Relaxed structures: Sn2GeSiO8

One point defect at a time was put into Sn2GeSiO8: Sn vacancy (site 1 of 2); O interstitial. The perfect cell has 24 atoms. Its lattice was held, and the atoms relaxed.

A neutral Sn vacancy (site 1 of 2) in Sn2GeSiO8 (Cmm2), 24-atom cell, spin-polarized, relaxed in PBEsol (VASP):
23
Lattice="6.4074 0 0 0 -6.4223 0 -3.2037 3.2111 -6.0273" pbc="T T T"
Sn 0 0 -6.002
O 0 -2.013 -5.917
O 3.204 -1.172 -5.886
O 3.204 1.172 -5.886
O 0 2.013 -5.917
Ge 0 -3.211 -4.491
Ge 3.204 0 -4.46
O -1.241 0 -4.361
O 1.241 0 -4.361
O -1.93 -3.211 -4.256
O 1.93 -3.211 -4.256
O 0 -4.543 -3.134
Si 3.204 -3.211 -3.075
O 0 -1.879 -3.134
O 3.204 -1.35 -3.096
Si 0 0 -3.064
O 3.204 1.35 -3.096
O 1.158 0 -1.808
O 5.25 0 -1.808
O 2.04 -3.211 -1.676
O 4.368 -3.211 -1.676
Sn 0 -3.211 -1.534
Sn 3.204 0 -1.521

A neutral O interstitial in Sn2GeSiO8 (Cmm2), 24-atom cell, relaxed in PBEsol (VASP):
25
Lattice="6.4074 0 0 0 -6.4223 0 -3.2037 3.2111 -6.0273" pbc="T T T"
O 0.062 -1.974 -5.947
O -3.125 -1.224 -5.941
Sn -0.057 0.04 -5.897
O -2.828 1.156 -5.887
O -0.096 2.082 -5.875
Ge 0.01 -3.177 -4.453
Ge 3.233 -0.053 -4.461
O -1.92 -3.173 -4.408
O 1.993 -3.237 -4.435
O 1.305 -0.04 -4.356
O -1.191 -0.045 -4.253
Si 3.205 -3.253 -3.174
O 3.199 1.288 -3.169
O 0.16 -4.562 -3.123
O 0.079 -1.896 -3.08
O 3.249 -1.394 -3.108
Si 0.098 0.013 -3.039
O 4.483 -3.648 -2.031
O 2.194 -3.227 -1.706
O 1.252 -0.012 -1.7
O 5.324 0.035 -1.679
Sn 0.182 -3.238 -1.555
Sn 3.295 -0.014 -1.569
O 4.635 -2.507 -1.094
Sn 0.092 -0.052 -0.009
